Relaxed structures: CeCuHf2N4

Biaxial strain was applied to CeCuHf2N4 in the (001) plane. Positive strain is tensile. Indices refer to the conventional cell of the ordered crystal (Cmcm). The atoms and the rest of the lattice relaxed, so that the only stress is the imposed one.

CeCuHf2N4 (Cmcm), spin-polarized, relaxed in r2SCAN:
{"group": "Cmcm", "cell": {"a": 3.263, "b": 10.845, "c": 11.119}, "sites": [["Ce", "4c", 0, 0.1067, 0.75], ["Cu", "4c", 0, 0.1604, 0.25], ["Hf", "8f", 0, 0.3678, 0.5539], ["N", "4a", 0, 0, 0], ["N", "4c", 0, 0.4476, 0.75], ["N", "8f", 0, 0.2684, 0.1091]]}

CeCuHf2N4 (Cmcm), +0.8% biaxial strain in the (001) plane, spin-polarized, relaxed in PBEsol:
{"group": "Cmcm", "cell": {"a": 3.265, "b": 10.837, "c": 10.95}, "sites": [["Ce", "4c", 0, 0.109, 0.75], ["Cu", "4c", 0, 0.1573, 0.25], ["Hf", "8f", 0, 0.3687, 0.5531], ["N", "4a", 0, 0, 0], ["N", "4c", 0, 0.4506, 0.75], ["N", "8f", 0, 0.2693, 0.1115]]}

CeCuHf2N4 (Cmcm), +0.8% biaxial strain in the (001) plane, spin-polarized, relaxed in r2SCAN:
{"group": "Cmcm", "cell": {"a": 3.289, "b": 10.932, "c": 11.071}, "sites": [["Ce", "4c", 0, 0.1061, 0.75], ["Cu", "4c", 0, 0.1601, 0.25], ["Hf", "8f", 0, 0.3676, 0.5539], ["N", "4a", 0, 0, 0], ["N", "4c", 0, 0.4474, 0.75], ["N", "8f", 0, 0.2678, 0.109]]}

CeCuHf2N4 (Cmcm), +1.6% biaxial strain in the (001) plane, spin-polarized, relaxed in PBEsol:
{"group": "Cmcm", "cell": {"a": 3.291, "b": 10.923, "c": 10.901}, "sites": [["Ce", "4c", 0, 0.1084, 0.75], ["Cu", "4c", 0, 0.157, 0.25], ["Hf", "8f", 0, 0.3687, 0.5529], ["N", "4a", 0, 0, 0], ["N", "4c", 0, 0.4506, 0.75], ["N", "8f", 0, 0.2688, 0.1115]]}

CeCuHf2N4 (Cmcm), +1.6% biaxial strain in the (001) plane, spin-polarized, relaxed in r2SCAN:
{"group": "Cmcm", "cell": {"a": 3.315, "b": 11.019, "c": 11.025}, "sites": [["Ce", "4c", 0, 0.1053, 0.75], ["Cu", "4c", 0, 0.16, 0.25], ["Hf", "8f", 0, 0.3675, 0.5538], ["N", "4a", 0, 0, 0], ["N", "4c", 0, 0.4471, 0.75], ["N", "8f", 0, 0.2673, 0.1089]]}

CeCuHf2N4 (Cmcm), +2.4% biaxial strain in the (001) plane, spin-polarized, relaxed in PBEsol:
{"group": "Cmcm", "cell": {"a": 3.316, "b": 11.009, "c": 10.854}, "sites": [["Ce", "4c", 0, 0.1077, 0.75], ["Cu", "4c", 0, 0.1568, 0.25], ["Hf", "8f", 0, 0.3686, 0.5528], ["N", "4a", 0, 0, 0], ["N", "4c", 0, 0.4505, 0.75], ["N", "8f", 0, 0.2684, 0.1114]]}

CeCuHf2N4 (Cmcm), +2.4% biaxial strain in the (001) plane, spin-polarized, relaxed in r2SCAN:
{"group": "Cmcm", "cell": {"a": 3.341, "b": 11.106, "c": 10.98}, "sites": [["Ce", "4c", 0, 0.1045, 0.75], ["Cu", "4c", 0, 0.1599, 0.25], ["Hf", "8f", 0, 0.3673, 0.5538], ["N", "4a", 0, 0, 0], ["N", "4c", 0, 0.4467, 0.75], ["N", "8f", 0, 0.2668, 0.1088]]}

CeCuHf2N4 (Cmcm), +2.4% biaxial strain in the (001) plane, other dimensions held, spin-polarized, relaxed in PBEsol:
{"group": "Cmcm", "cell": {"a": 3.316, "b": 11.009, "c": 10.999}, "sites": [["Ce", "4c", 0, 0.1071, 0.75], ["Cu", "4c", 0, 0.158, 0.25], ["Hf", "8f", 0, 0.3683, 0.5528], ["N", "4a", 0, 0, 0], ["N", "4c", 0, 0.4498, 0.75], ["N", "8f", 0, 0.2682, 0.1107]]}
